Relaxed structures: La2NAs

In La2NAs, every La atom was replaced by Sc, Y, Ce or Nd. Each began in the structure of La2NAs, and the atoms and the lattice relaxed within its symmetry.

Y2NAs (P3m1), held on the lattice of La2NAs, relaxed in PBEsol (VASP):
{"group": "P3m1", "cell": {"a": 4.218, "c": 7.344}, "sites": [["As", "1b", "1/3", "2/3", 0.8724], ["N", "1a", 0, 0, 0.3714], ["Y", "1a", 0, 0, 0.054], ["Y", "1b", "1/3", "2/3", 0.4621]]}
